Relaxed structures: HfZrVS6

One point defect at a time was put into HfZrVS6: Hf vacancy; V-on-Hf antisite. The perfect cell has 36 atoms. Its lattice was held, and the atoms relaxed.

HfZrVS6 (R3), spin-polarized, relaxed in r2SCAN+D3(BJ)-ATM:
{"group": "R3", "cell": {"a": 6.141, "c": 17.423}, "sites": [["Hf", "3a", 0, 0, 0.3336], ["S", "9b", 0.0168, 0.669, 0.4152], ["S", "9b", 0.0176, 0.3472, 0.2515], ["V", "3a", 0, 0, 0.6668], ["Zr", "3a", 0, 0, 0.9996]]}

A neutral Hf vacancy in HfZrVS6 (R3), 36-atom cell, spin-polarized, relaxed in r2SCAN+D3(BJ):
{"group": "R3", "cell": {"a": 12.265, "c": 17.298}, "sites": [["Hf", "9b", 0.1702, 0.3408, 0.6625], ["S", "9b", 0.0012, 0.8289, 0.9137], ["S", "9b", 0.0012, 0.6554, 0.748], ["S", "9b", 0.0036, 0.1723, 0.0805], ["S", "9b", 0.0131, 0.3357, 0.918], ["S", "9b", 0.1543, 0.1539, 0.5874], ["S", "9b", 0.1599, 0.0025, 0.7485], ["S", "9b", 0.1629, 0.4858, 0.0835], ["S", "9b", 0.1717, 0.6847, 0.9206], ["V", "3a", 0, 0, 0.6832], ["V", "9b", 0.175, 0.3584, 0.0055], ["Zr", "3a", 0, 0, 0.9941], ["Zr", "9b", 0.0063, 0.5093, 0.9948]]}

A neutral Hf vacancy in HfZrVS6 (R3), 36-atom cell, spin-polarized, relaxed in rVV10:
{"group": "R3", "cell": {"a": 12.376, "c": 17.276}, "sites": [["Hf", "9b", 0.17, 0.3412, 0.6621], ["S", "9b", 0.0001, 0.8292, 0.9119], ["S", "9b", 0.0013, 0.6552, 0.7492], ["S", "9b", 0.0028, 0.1717, 0.0821], ["S", "9b", 0.0135, 0.3365, 0.9167], ["S", "9b", 0.155, 0.1543, 0.5858], ["S", "9b", 0.1605, 0.0034, 0.7499], ["S", "9b", 0.1636, 0.4874, 0.0851], ["S", "9b", 0.1729, 0.6844, 0.9193], ["V", "3a", 0, 0, 0.6841], ["V", "9b", 0.1761, 0.3604, 0.006], ["Zr", "3a", 0, 0, 0.9944], ["Zr", "9b", 0.0062, 0.5098, 0.9945]]}

A neutral Hf vacancy in HfZrVS6 (R3), 36-atom cell, spin-polarized, relaxed in r2SCAN+D3(BJ)-ATM:
{"group": "R3", "cell": {"a": 12.283, "c": 17.423}, "sites": [["Hf", "9b", 0.1701, 0.341, 0.6624], ["S", "9b", 0.0007, 0.8285, 0.9138], ["S", "9b", 0.0016, 0.6556, 0.7474], ["S", "9b", 0.0039, 0.1721, 0.0795], ["S", "9b", 0.0134, 0.3361, 0.9187], ["S", "9b", 0.1541, 0.1538, 0.5882], ["S", "9b", 0.1599, 0.0024, 0.7479], ["S", "9b", 0.1625, 0.4854, 0.0832], ["S", "9b", 0.1715, 0.6849, 0.9213], ["V", "3a", 0, 0, 0.6837], ["V", "9b", 0.1746, 0.3582, 0.0059], ["Zr", "3a", 0, 0, 0.9931], ["Zr", "9b", 0.0063, 0.5097, 0.9949]]}

A neutral V-on-Hf antisite in HfZrVS6 (R3), 36-atom cell, spin-polarized, relaxed in r2SCAN+D3(BJ):
{"group": "R3", "cell": {"a": 12.265, "c": 17.298}, "sites": [["Hf", "9b", 0.1678, 0.8318, 0.6674], ["S", "9b", 0.0072, 0.3338, 0.9172], ["S", "9b", 0.0078, 0.8308, 0.9183], ["S", "9b", 0.008, 0.1774, 0.0816], ["S", "9b", 0.0094, 0.6756, 0.0822], ["S", "9b", 0.1593, 0.0004, 0.7487], ["S", "9b", 0.161, 0.1604, 0.5841], ["S", "9b", 0.1649, 0.1537, 0.2533], ["S", "9b", 0.167, 0.0116, 0.4147], ["V", "3a", 0, 0, 0.3409], ["V", "3a", 0, 0, 0.663], ["V", "9b", 0.1703, 0.8232, 0.9964], ["Zr", "3a", 0, 0, 0.0013], ["Zr", "9b", 0.1648, 0.3335, 0.3344]]}

A neutral V-on-Hf antisite in HfZrVS6 (R3), 36-atom cell, spin-polarized, relaxed in rVV10:
{"group": "R3", "cell": {"a": 12.376, "c": 17.276}, "sites": [["Hf", "9b", 0.1685, 0.8307, 0.6669], ["S", "9b", 0.007, 0.1765, 0.0832], ["S", "9b", 0.0077, 0.8305, 0.9171], ["S", "9b", 0.0097, 0.3344, 0.9166], ["S", "9b", 0.0106, 0.6753, 0.0835], ["S", "9b", 0.1594, 0.159, 0.5832], ["S", "9b", 0.1599, 0.0009, 0.7501], ["S", "9b", 0.1653, 0.1551, 0.2504], ["S", "9b", 0.1655, 0.0099, 0.416], ["V", "3a", 0, 0, 0.3339], ["V", "3a", 0, 0, 0.6679], ["V", "9b", 0.1763, 0.8231, 0.9994], ["Zr", "3a", 0, 0, 0.0002], ["Zr", "9b", 0.1672, 0.3346, 0.333]]}

A neutral V-on-Hf antisite in HfZrVS6 (R3), 36-atom cell, spin-polarized, relaxed in r2SCAN+D3(BJ)-ATM:
{"group": "R3", "cell": {"a": 12.283, "c": 17.423}, "sites": [["Hf", "9b", 0.1677, 0.8319, 0.6673], ["S", "9b", 0.0072, 0.3338, 0.9179], ["S", "9b", 0.0077, 0.8309, 0.9189], ["S", "9b", 0.0081, 0.1775, 0.081], ["S", "9b", 0.0093, 0.6756, 0.0815], ["S", "9b", 0.1592, 0.0004, 0.748], ["S", "9b", 0.161, 0.1605, 0.5847], ["S", "9b", 0.1647, 0.1536, 0.2541], ["S", "9b", 0.167, 0.0117, 0.414], ["V", "3a", 0, 0, 0.3414], ["V", "3a", 0, 0, 0.6629], ["V", "9b", 0.1698, 0.8232, 0.9961], ["Zr", "3a", 0, 0, 0.0017], ["Zr", "9b", 0.1648, 0.3335, 0.3345]]}
